Relaxed structures: TiS2

Hydrostatic pressure was applied to TiS2. The atoms and the lattice relaxed at each pressure.

TiS2 (Fd-3m), relaxed in PBE (GPAW):
{"group": "Fd-3m", "origin": 2, "cell": {"a": 9.82}, "sites": [["S", "32e", 0.0021, 0.0021, 0.2479], ["Ti", "16c", 0, 0, 0]]}

TiS2 (Fd-3m), at 2 GPa, relaxed in PBE (GPAW):
{"group": "Fd-3m", "origin": 2, "cell": {"a": 9.693}, "sites": [["S", "32e", 0.0002, 0.0002, 0.2498], ["Ti", "16c", 0, 0, 0]]}

TiS2 (Fd-3m), at 4 GPa, relaxed in PBE (GPAW):
{"group": "Fd-3m", "origin": 2, "cell": {"a": 9.587}, "sites": [["S", "32e", 0.0014, 0.0014, 0.7486], ["Ti", "16c", 0, 0, 0]]}

TiS2 (Fd-3m), at 6 GPa, relaxed in PBE (GPAW):
{"group": "Fd-3m", "origin": 2, "cell": {"a": 9.494}, "sites": [["S", "32e", 0.0027, 0.0027, 0.7473], ["Ti", "16c", 0, 0, 0]]}

TiS2 (Fd-3m), at 8 GPa, relaxed in PBE (GPAW):
{"group": "Fd-3m", "origin": 2, "cell": {"a": 9.414}, "sites": [["S", "32e", 0.0039, 0.0039, 0.7461], ["Ti", "16c", 0, 0, 0]]}
